Relaxed structures: InAlPSb

In InAlPSb, every P atom was replaced by N or As. Each began in the structure of InAlPSb, and the atoms and the lattice relaxed within its symmetry.

InAlNSb (Pmm2), unstable to distortion according to a learned potential, relaxed in PBEsol (VASP):
{"group": "Pmm2", "cell": {"a": 3.263, "b": 4.277, "c": 5.855}, "sites": [["Al", "1d", 0.5, 0.5, 0.5786], ["In", "1a", 0, 0, 0.8821], ["N", "1b", 0, 0.5, 0.7371], ["Sb", "1c", 0.5, 0, 0.3021]]}

InAlAsSb (Pmm2), relaxed in PBEsol (VASP):
{"group": "Pmm2", "cell": {"a": 4.297, "b": 4.341, "c": 6.112}, "sites": [["Al", "1d", 0.5, 0.5, 0.5178], ["As", "1b", 0, 0.5, 0.7318], ["In", "1a", 0, 0, 0.9816], ["Sb", "1c", 0.5, 0, 0.2688]]}

InAlAsSb (Pmm2), held on the lattice of InAlPSb, relaxed in PBEsol (VASP):
{"group": "Pmm2", "cell": {"a": 4.204, "b": 4.272, "c": 6.007}, "sites": [["Al", "1d", 0.5, 0.5, 0.518], ["As", "1b", 0, 0.5, 0.7318], ["In", "1a", 0, 0, 0.9804], ["Sb", "1c", 0.5, 0, 0.2699]]}
